Relaxed structures: SnSi5C4Ge2

One point defect at a time was put into SnSi5C4Ge2: Si vacancy (site 3 of 5); Sn-on-Si antisite (site 3 of 5); Si-on-Ge antisite (3-fold site). The perfect cell has 36 atoms. Its lattice was held, and the atoms relaxed.

SnSi5C4Ge2 (P3m1), relaxed in PBE (GPAW):
{"group": "P3m1", "cell": {"a": 3.41, "c": 17.478}, "sites": [["C", "1a", 0, 0, 0.5497], ["C", "1b", "1/3", "2/3", 0.0345], ["C", "1b", "1/3", "2/3", 0.6909], ["C", "1c", "2/3", "1/3", 0.4088], ["Ge", "1a", 0, 0, 0.2108], ["Ge", "1c", "2/3", "1/3", 0.8673], ["Si", "1a", 0, 0, 0.6582], ["Si", "1b", "1/3", "2/3", 0.144], ["Si", "1b", "1/3", "2/3", 0.7995], ["Si", "1c", "2/3", "1/3", 0.0044], ["Si", "1c", "2/3", "1/3", 0.5165], ["Sn", "1a", 0, 0, 0.3618]]}

A neutral Si vacancy (site 3 of 5) in SnSi5C4Ge2 (P3m1), 36-atom cell, relaxed in PBE (GPAW):
{"group": "P31m", "cell": {"a": 5.905, "c": 17.478}, "sites": [["C", "1a", 0, 0, 0.0307], ["C", "1a", 0, 0, 0.6919], ["C", "2b", "1/3", "2/3", 0.0396], ["C", "2b", "1/3", "2/3", 0.6903], ["C", "3c", 0, 0.3329, 0.549], ["C", "3c", 0, 0.6672, 0.4072], ["Ge", "3c", 0, 0.264, 0.2057], ["Ge", "3c", 0, 0.6621, 0.8699], ["Si", "1a", 0, 0, 0.8013], ["Si", "2b", "1/3", "2/3", 0.1499], ["Si", "2b", "1/3", "2/3", 0.7986], ["Si", "3c", 0, 0.333, 0.6569], ["Si", "3c", 0, 0.6665, 0.5139], ["Si", "3c", 0, 0.6784, 0.0106], ["Sn", "3c", 0, 0.3341, 0.3579]]}

A neutral Sn-on-Si antisite (site 3 of 5) in SnSi5C4Ge2 (P3m1), 36-atom cell, relaxed in PBE (GPAW):
{"group": "P31m", "cell": {"a": 5.905, "c": 17.478}, "sites": [["C", "1a", 0, 0, 0.0233], ["C", "1a", 0, 0, 0.6907], ["C", "2b", "1/3", "2/3", 0.0301], ["C", "2b", "1/3", "2/3", 0.6899], ["C", "3c", 0, 0.333, 0.5509], ["C", "3c", 0, 0.6659, 0.4117], ["Ge", "3c", 0, 0.3756, 0.2172], ["Ge", "3c", 0, 0.6647, 0.8645], ["Si", "1a", 0, 0, 0.7988], ["Si", "2b", "1/3", "2/3", 0.139], ["Si", "2b", "1/3", "2/3", 0.7976], ["Si", "3c", 0, 0.3331, 0.6586], ["Si", "3c", 0, 0.6668, 0.5188], ["Si", "3c", 0, 0.6684, 0], ["Sn", "1a", 0, 0, 0.1491], ["Sn", "3c", 0, 0.3325, 0.3661]]}

A neutral Si-on-Ge antisite (3-fold site) in SnSi5C4Ge2 (P3m1), 36-atom cell, relaxed in PBE (GPAW):
{"group": "P31m", "cell": {"a": 5.905, "c": 17.478}, "sites": [["C", "1a", 0, 0, 0.5496], ["C", "2b", "1/3", "2/3", 0.5493], ["C", "3c", 0, 0.3318, 0.4081], ["C", "3c", 0, 0.6666, 0.6909], ["C", "3c", 0, 0.6669, 0.0354], ["Ge", "2b", "1/3", "2/3", 0.2108], ["Ge", "3c", 0, 0.3334, 0.8678], ["Si", "1a", 0, 0, 0.2088], ["Si", "1a", 0, 0, 0.658], ["Si", "2b", "1/3", "2/3", 0.6579], ["Si", "3c", 0, 0.3325, 0.5158], ["Si", "3c", 0, 0.3335, 0.0052], ["Si", "3c", 0, 0.6667, 0.7997], ["Si", "3c", 0, 0.6725, 0.1453], ["Sn", "1a", 0, 0, 0.359], ["Sn", "2b", "1/3", "2/3", 0.3615]]}
